Relaxed structures: CsAuI3

In CsAuI3, every I atom was replaced by Cl or Br. Each began in the structure of CsAuI3, and the atoms and the lattice relaxed within its symmetry.

CsAuI3 (I4/mmm), relaxed in r2SCAN (our DFT code):
{"group": "I4/mmm", "cell": {"a": 8.363, "c": 12.256}, "sites": [["Au", "2a", 0, 0, 0], ["Au", "2b", 0, 0, 0.5], ["Cs", "4d", 0, 0.5, 0.25], ["I", "4e", 0, 0, 0.287], ["I", "8h", 0.227, 0.227, 0]]}

CsAuI3 (I4/mmm), relaxed in LDA (SIESTA):
{"group": "I4/mmm", "cell": {"a": 7.965, "c": 11.294}, "sites": [["Au", "2a", 0, 0, 0], ["Au", "2b", 0, 0, 0.5], ["Cs", "4d", 0, 0.5, 0.25], ["I", "4e", 0, 0, 0.2588], ["I", "8h", 0.2453, 0.2453, 0]]}

CsAuCl3 (I4/mmm), relaxed in r2SCAN (our DFT code):
{"group": "I4/mmm", "cell": {"a": 7.464, "c": 10.975}, "sites": [["Au", "2a", 0, 0, 0], ["Au", "2b", 0, 0, 0.5], ["Cl", "4e", 0, 0, 0.2898], ["Cl", "8h", 0.2216, 0.2216, 0], ["Cs", "4d", 0, 0.5, 0.25]]}

CsAuCl3 (I4/mmm), relaxed in LDA (SIESTA):
{"group": "I4/mmm", "cell": {"a": 7.119, "c": 10.159}, "sites": [["Au", "2a", 0, 0, 0], ["Au", "2b", 0, 0, 0.5], ["Cl", "4e", 0, 0, 0.2648], ["Cl", "8h", 0.2419, 0.2419, 0], ["Cs", "4d", 0, 0.5, 0.25]]}

CsAuBr3 (I4/mmm), relaxed in r2SCAN (our DFT code):
{"group": "I4/mmm", "cell": {"a": 7.806, "c": 11.486}, "sites": [["Au", "2a", 0, 0, 0], ["Au", "2b", 0, 0, 0.5], ["Br", "4e", 0, 0, 0.2874], ["Br", "8h", 0.2255, 0.2255, 0], ["Cs", "4d", 0, 0.5, 0.25]]}

CsAuBr3 (I4/mmm), relaxed in LDA (SIESTA):
{"group": "I4/mmm", "cell": {"a": 7.47, "c": 10.604}, "sites": [["Au", "2a", 0, 0, 0], ["Au", "2b", 0, 0, 0.5], ["Br", "4e", 0, 0, 0.2594], ["Br", "8h", 0.245, 0.245, 0], ["Cs", "4d", 0, 0.5, 0.25]]}

CsAuBr3 (I4/mmm), held on the lattice of CsAuI3, relaxed in r2SCAN (our DFT code):
{"group": "I4/mmm", "cell": {"a": 8.362, "c": 12.257}, "sites": [["Au", "2a", 0, 0, 0], ["Au", "2b", 0, 0, 0.5], ["Br", "4e", 0, 0, 0.3022], ["Br", "8h", 0.2098, 0.2098, 0], ["Cs", "4d", 0, 0.5, 0.25]]}

CsAuBr3 (I4/mmm), held on the lattice of CsAuI3, relaxed in PBE (our DFT code):
{"group": "I4/mmm", "cell": {"a": 8.468, "c": 12.512}, "sites": [["Au", "2a", 0, 0, 0], ["Au", "2b", 0, 0, 0.5], ["Br", "4e", 0, 0, 0.3056], ["Br", "8h", 0.2083, 0.2083, 0], ["Cs", "4d", 0, 0.5, 0.25]]}

CsAuBr3 (I4/mmm), held on the lattice of CsAuI3, relaxed in LDA (SIESTA):
{"group": "I4/mmm", "cell": {"a": 7.965, "c": 11.295}, "sites": [["Au", "2a", 0, 0, 0], ["Au", "2b", 0, 0, 0.5], ["Br", "4e", 0, 0, 0.283], ["Br", "8h", 0.2253, 0.2253, 0], ["Cs", "4d", 0, 0.5, 0.25]]}
